Relaxed structures: Na4ZrCO6

Films of Na4ZrCO6 with (100) faces were cut to different thicknesses. Each has the bulk's composition, and bare surfaces. Indices refer to the conventional cell of the ordered crystal (C2). The in-plane lattice was held at the bulk's, and all atoms relaxed.

Na4ZrCO6 (C2), relaxed in PBE (VASP):
{"group": "C2", "cell": {"a": 11.136, "b": 6.02, "c": 6.304, "beta": 123.19}, "sites": [["C", "2b", 0, 0.0709, 0.5], ["Na", "4c", 0.1434, 0.5565, 0.8303], ["Na", "4c", 0.1724, 0.4324, 0.3642], ["O", "2a", 0, 0.6224, 0], ["O", "2b", 0, 0.2852, 0.5], ["O", "4c", 0.0637, 0.9586, 0.7128], ["O", "4c", 0.184, 0.0883, 0.249], ["Zr", "2a", 0, 0.95, 0]]}

The (100) surface of Na4ZrCO6 (C2), 4.7 Å film, relaxed in PBE (VASP):
12
Lattice="6.3012 0 0 0 6.0212 0 0 0 16.4288" pbc="T T F"
O 3.462 3.925 6.66
Na 1.76 5.353 6.839
Na 4.582 5.844 6.823
O 0.847 2.92 7.636
O 3.037 0.806 8.214
Zr 3.037 2.84 8.214
C 6.188 3.556 8.214
O 6.188 4.885 8.214
O 5.227 2.92 8.793
Na 4.314 5.353 9.59
Na 1.492 5.844 9.606
O 2.612 3.925 9.769

The (100) surface of Na4ZrCO6 (C2), 9.3 Å film, relaxed in PBE (VASP):
24
Lattice="6.3012 0 0 0 6.0212 0 0 0 21.0899" pbc="T T F"
O 3.102 3.882 6.701
Na 4.516 5.511 6.734
Na 1.742 5.644 7.001
O 6.262 4.606 7.846
O 0.672 2.441 7.92
O 3.292 0.815 8.17
C 6.114 3.377 8.218
Zr 2.908 2.781 8.269
O 5.088 3.042 8.962
Na 5.374 0.601 9.319
O 2.406 3.595 9.982
Na 2.288 5.853 10.107
Na 0.522 2.842 10.983
O 0.404 0.585 11.108
Na 3.737 3.612 11.771
O 4.023 0.031 12.128
Zr 6.203 5.791 12.821
C 2.998 0.366 12.872
O 5.819 3.825 12.92
O 2.849 1.596 13.244
O 2.138 5.451 13.17
Na 1.068 2.633 14.089
O 6.009 0.872 14.389
Na 4.595 2.5 14.355

The (100) surface of Na4ZrCO6 (C2), 14.0 Å film, relaxed in PBE (VASP):
36
Lattice="6.3012 0 0 0 6.0212 0 0 0 25.7509" pbc="T T F"
O 3.13 3.824 6.651
Na 4.556 5.438 6.786
Na 1.781 5.587 6.965
O 0.677 2.408 7.945
O 0.025 4.592 7.922
O 3.304 0.765 8.172
Zr 2.905 2.73 8.224
C 6.136 3.357 8.261
O 5.082 3.027 8.956
Na 5.439 0.655 9.297
O 2.497 3.566 9.942
Na 2.243 5.778 10.119
O 0.328 0.577 11.178
Na 1.051 2.685 11.358
Na 4.197 3.382 11.405
O 3.85 5.87 12.23
C 2.923 0.524 12.875
O 2.923 1.812 12.875
O 6.074 3.822 12.875
Zr 6.074 5.783 12.875
O 1.997 5.87 13.52
Na 1.65 3.382 14.345
Na 4.796 2.685 14.392
O 5.519 0.577 14.572
Na 3.604 5.778 15.632
O 3.35 3.566 15.809
Na 0.408 0.655 16.453
O 0.765 3.027 16.795
Zr 2.942 2.73 17.526
C 6.012 3.357 17.49
O 2.543 0.765 17.579
O 5.17 2.408 17.806
O 5.822 4.592 17.829
Na 4.066 5.587 18.786
Na 1.291 5.438 18.965
O 2.717 3.824 19.1
